Computed properties of MoTeC2Se2 (P2/m)

This crystal was built from MoCrC2Se2 (P2/m; itself made from CrSb2 by substitution) by replacing Cr by Te.

Structure relaxed by LDA in the program GPAW. Relaxed separately: the machine-learned potential SevenNet-0.

Computing times, on virtual CPUs of a shared server
Method | k-points | One run
LDA (GPAW) | 8×12×7 | 2.8 min on 6 CPUs
r2SCAN (VASP) | 8×12×7 | not given
SevenNet-0 | n/a | under 1 s on 1 CPU
One run is the wall time to compute the 6-atom cell from scratch, at fixed geometry with those k-points, plus any analysis of its bands, orbitals and charges, which differs between methods.

An atom moved by 0.9 Å as the cell relaxed, so its bonds may not be those that it was built with. The cell's proportions changed by 70% as it relaxed. A machine-learned potential finds that this structure, once disturbed, distorts and gains at least 82 meV per atom. The density of states is a broadened average over interpolated bands, and can be 20% or more from the value at the Fermi level itself. The formation energy's elemental references include diamond-cubic C.

The crystal is monoclinic (P2/m). Its primitive cell in JSON:
{"lattice_angstrom": [[7.8106, 0.0, -1.5826], [0.0, 2.8646, 0.0], [-2.2708, 0.0, 5.8681]], "species": ["C", "C", "Te", "Se", "Se", "Mo"], "fractional": [[0.7046, 0.0, 0.7042], [0.2954, 0.0, 0.2958], [0.0, 0.0, 0.0], [0.6387, 0.5, 0.2112], [0.3613, 0.5, 0.7888], [0.5, 0.5, 0.5]]}

Formation energy (eV/atom): LDA gives 0.851, SevenNet-0 gives 0.704
Volume per atom (Å³): LDA gives 20.17, SevenNet-0 gives 21.36
Bulk modulus (GPa): SevenNet-0 gives 73
Density of states at E_F (states/eV per atom): LDA gives 0.33

It has no band gap in LDA, and the states at the Fermi level are mainly Mo d and Se p.

At 0 K, SevenNet-0 finds it unstable, with imaginary vibration at the zone centre (down to 285i cm⁻¹). In LDA it is unstable against its elements.